Crystal record: MnCu7As4 (Amm2)

This crystal was modelled from MnCu7Sb4 (Amm2; itself made from Cu2Sb by substitution) by replacing Sb by As.

Method
Structure relaxed by PBE in the program VASP. Relaxed separately: the machine-learned potential SevenNet-l3i5.

Computing times, on virtual CPUs of a shared server
Method | k-points | One run
PBE (VASP) | 8×5×5 | 2.7 min on 8 CPUs
SevenNet-l3i5 | n/a | 1.2 s on 1 CPU
One run is the wall time to compute the 12-atom cell from scratch, at fixed geometry with those k-points, plus any analysis of its bands, orbitals and charges, which differs between methods.

The density of states is a broadened average over interpolated bands, and can be 20% or more from the value at the Fermi level itself. The formation energy's elemental references include antiferromagnetic fcc Mn. The spins were started parallel, and another order may lie lower.

Structure
The crystal is orthorhombic (Amm2). Its primitive cell in POSCAR format:
MnCu7As4
1.0
0 3.8456 0
5.9579 0 3.8254
5.9579 0 -3.8254
Mn Cu As
1 7 4
Direct
0.5 0.7485 0.7485
0 0.4916 0.0069
0.5 0.2539 0.2539
0.5 0.3401 0.8566
0 0.8994 0.8994
0 0.0069 0.4916
0.5 0.8566 0.3401
0 0.4045 0.4045
0.5 0.1342 0.6496
0 0.1046 0.1046
0.5 0.6496 0.1342
0 0.6102 0.6102

Properties
Formation energy (eV/atom): PBE gives −0.008, SevenNet-l3i5 gives −0.001
Spin moment per atom (μB): PBE gives 0.27
Volume per atom (Å³): PBE gives 14.61, SevenNet-l3i5 gives 14.54
Bulk modulus (GPa): SevenNet-l3i5 gives 97
Density of states within 0.4 eV of E_F (states/eV per atom): PBE gives 0.39

It has no band gap in PBE, and the states at the Fermi level are mainly Cu d, Mn d and As p.

Stability
At 0 K, SevenNet-l3i5 finds no imaginary vibration in a supercell of 24 atoms.